Monoclinic SnPbGe2P2As2 from first principles

SnPbGe2P2As2 was derived from SnGePAs (Cm; itself made from GeP by substitution) by making a 1 + 1 superlattice of Sn and Pb (001) planes (on the ordered crystal's own axes).

We optimised the atoms and lattice with plane-wave PBEsol, keeping the symmetry. For comparison we relaxed it with the machine-learned potential PET-OMat-S.

Computing times, on virtual CPUs of a shared Intel Xeon (Granite Rapids) server
Method | k-points | One run
PBEsol | 11×11×3 | 2.7 min on 2 CPUs
r2SCAN+SOC | 11×11×3 | 11 min on 4 CPUs
PET-OMat-S | n/a | under 1 s on 1 CPU
One run is the wall time to compute the 8-atom cell from scratch, at fixed geometry with those k-points, plus any analysis of its bands, orbitals and charges, which differs between methods.

The density of states is a broadened average over interpolated bands, and can be 20% or more from the value at the Fermi level itself. The formation energy's elemental references include orthorhombic P.

The crystal is monoclinic (Cm). Its primitive cell in extended XYZ format, in Å:
8
Lattice="3.7478 0 0 -1.8739 3.5151 -0.0096 0 -1.1187 12.9373" pbc="T T T"
P 0 0.213 4.364
P 1.874 -0.514 11.032
Ge 1.874 1.534 3.235
Ge 0 0.897 9.783
As 0 2.131 1.421
As 1.874 1.552 8.164
Pb 0 2.913 6.402
Sn 1.874 2.357 12.827

Formation energy (eV/atom): PBEsol gives 0.036, PET-OMat-S gives 0.079
Volume per atom (Å³): PBEsol gives 21.30, PET-OMat-S gives 22.56
Bulk modulus (GPa): PET-OMat-S gives 47
Density of states within 0.4 eV of E_F (states/eV per atom): PBEsol gives 0.31

It has no band gap in PBEsol.

At 0 K, PET-OMat-S finds no imaginary vibration in a supercell of 32 atoms. In PBEsol it is unstable against its elements.